Relaxed structures: CoPd3

Films of CoPd3 with (111) faces were cut to different thicknesses. Each has the bulk's composition, and bare surfaces. The in-plane lattice was held at the bulk's, and all atoms relaxed.

The (111) surface of CoPd3 (Pm-3m), 4.5 Å film, spin-polarized, relaxed in PBE (VASP):
8
Lattice="5.4635 0 0 -2.7317 4.7315 0 0 0 15.2305" pbc="T T F"
Pd 1.354 0.795 6.476
Pd 4.109 0.795 6.476
Pd 0 3.141 6.476
Co 2.732 3.154 6.704
Co 0 1.577 8.527
Pd 2.732 1.591 8.755
Pd -1.378 3.936 8.755
Pd 1.378 3.936 8.755

The (111) surface of CoPd3 (Pm-3m), 6.7 Å film, spin-polarized, relaxed in PBE (VASP):
12
Lattice="5.4635 0 0 -2.7317 4.7315 0 0 0 17.4609" pbc="T T F"
Pd 1.347 0.799 6.494
Pd 4.116 0.799 6.494
Pd 0 3.133 6.494
Co 2.732 3.154 6.649
Co 0 1.577 8.73
Pd 2.732 1.577 8.73
Pd -1.366 3.943 8.73
Pd 1.366 3.943 8.73
Co 2.732 0 10.812
Pd 0 0.022 10.967
Pd -1.347 2.355 10.967
Pd 1.347 2.355 10.967

The (111) surface of CoPd3 (Pm-3m), 8.9 Å film, spin-polarized, relaxed in PBE (VASP):
16
Lattice="5.4635 0 0 -2.7317 4.7315 0 0 0 19.6914" pbc="T T F"
Pd 1.351 0.797 6.48
Pd 4.112 0.797 6.48
Pd 0 3.137 6.48
Co 2.732 3.154 6.656
Co 0 1.577 8.637
Pd 2.732 1.566 8.74
Pd -1.356 3.948 8.74
Pd 1.356 3.948 8.74
Pd 0 0.011 10.952
Pd -1.356 2.36 10.952
Pd 1.356 2.36 10.952
Co 2.732 0 11.054
Co 2.732 3.154 13.035
Pd 1.381 0.78 13.211
Pd 4.083 0.78 13.211
Pd 0 3.171 13.211
